Relaxed structures: Li2TaNbO6

Biaxial strain was applied to Li2TaNbO6 in the (0001) plane. Positive strain is tensile. The atoms and the rest of the lattice relaxed, so that the only stress is the imposed one.

Li2TaNbO6 (R3), -1.5% biaxial strain in the (0001) plane, relaxed in PBE (Quantum ESPRESSO):
{"group": "R3", "cell": {"a": 5.109, "c": 14.08}, "sites": [["Li", "3a", 0, 0, 0.2837], ["Li", "3a", 0, 0, 0.7795], ["Nb", "3a", 0, 0, 0.4981], ["O", "9b", 0.0427, 0.3444, 0.064], ["O", "9b", 0.0435, 0.7002, 0.5643], ["Ta", "3a", 0, 0, 0.9974]]}

Li2TaNbO6 (R3), -0.75% biaxial strain in the (0001) plane, relaxed in PBE (Quantum ESPRESSO):
{"group": "R3", "cell": {"a": 5.148, "c": 14.017}, "sites": [["Li", "3a", 0, 0, 0.2214], ["Li", "3a", 0, 0, 0.7169], ["Nb", "3a", 0, 0, 0.5017], ["O", "9b", 0.0095, 0.6301, 0.7688], ["O", "9b", 0.0105, 0.3785, 0.2691], ["Ta", "3a", 0, 0, 0.0025]]}

Li2TaNbO6 (R3), +1.5% biaxial strain in the (0001) plane, other dimensions held, relaxed in PBE (Quantum ESPRESSO):
{"group": "R3", "cell": {"a": 5.265, "c": 13.955}, "sites": [["Li", "3a", 0, 0, 0.2226], ["Li", "3a", 0, 0, 0.717], ["Nb", "3a", 0, 0, 0.5011], ["O", "9b", 0.0078, 0.6189, 0.7687], ["O", "9b", 0.0088, 0.3873, 0.2691], ["Ta", "3a", 0, 0, 0.002]]}
